Mg3InAlS6 (R3m)

This crystal was derived from Zn3GaAlO6 (R3m; itself made from Zn3InGaO6 by substitution) by replacing O by S, then replacing Ga by In, then replacing Zn by Mg.

How was it computed?
The geometry is from r2SCAN+D3(BJ) (our DFT code, 500 eV cutoff) under symmetry constraints. Single-point runs followed with G0W0@HSE06 (VASP).

Computing times, on virtual CPUs of a shared AMD EPYC server
Method | k-points | One run
r2SCAN+D3(BJ) (our DFT code) | 8×8×8 | 2 min on 1 CPU
LAK (VASP) | 8×8×8 | not given
B1WC (VASP) | 4×4×4 | not given
HSE06+D3(BJ) (our DFT code) | 4×4×4 | 69 s on 2 CPUs
G0W0@HSE06 (VASP) | 3×3×3 | not given
evGW0@r2SCAN (VASP) | 3×3×3 | not given
One run is the wall time to compute the 11-atom cell from scratch, at fixed geometry with those k-points, plus any analysis of its bands, orbitals and charges, which differs between methods. Semilocal runs correct the energies, forces and stresses of HSE06+D3(BJ) (our DFT code) for a coarse k-mesh, and a single run's time leaves them out.

A machine-learned potential finds that this structure, once disturbed, distorts and gains at least 19 meV per atom. The G0W0@HSE06 gap is rough, as its basis and k-mesh aren't fully converged. The formation energy's elemental references include the S8 molecule.

Where are the atoms?
data_Mg3InAlS6
_symmetry_space_group_name_H-M 'R3m'
_symmetry_Int_Tables_number 160
_cell_length_a 3.861
_cell_length_b 3.861
_cell_length_c 55.368
_cell_angle_alpha 90
_cell_angle_beta 90
_cell_angle_gamma 120
loop_
_atom_site_label
_atom_site_fract_x
_atom_site_fract_y
_atom_site_fract_z
S1 0 0 0.0831
S2 0 0 0.9187
S3 0 0 0.8099
S4 0 0 0.2064
S5 0 0 0.3125
S6 0 0 0.6892
Al1 0 0 0.9997
Mg1 0 0 0.7322
Mg2 0 0 0.2669
Mg3 0 0 0.1259
In1 0 0 0.8555

What does the calculation predict?
Property | r2SCAN+D3(BJ) | G0W0@HSE06
Band gap (eV) | 0.95 | 2.04
Formation energy (eV/atom) | −1.299 | n/a
Volume per atom (Å³) | 21.66 | n/a

In r2SCAN+D3(BJ) the gap is direct; the valence edge is mainly S p; the conduction edge is mainly S p and In s. The self-consistent evGW0@r2SCAN in the program VASP gives a band gap of 2.04 eV.

What is known of its stability?
At 0 K, r2SCAN+D3(BJ) finds no imaginary vibration at the zone centre, though the machine-learned potential PET-OMat-S+D3(BJ) finds it unstable, with imaginary vibration in a supercell of 44 atoms (down to 33i cm⁻¹).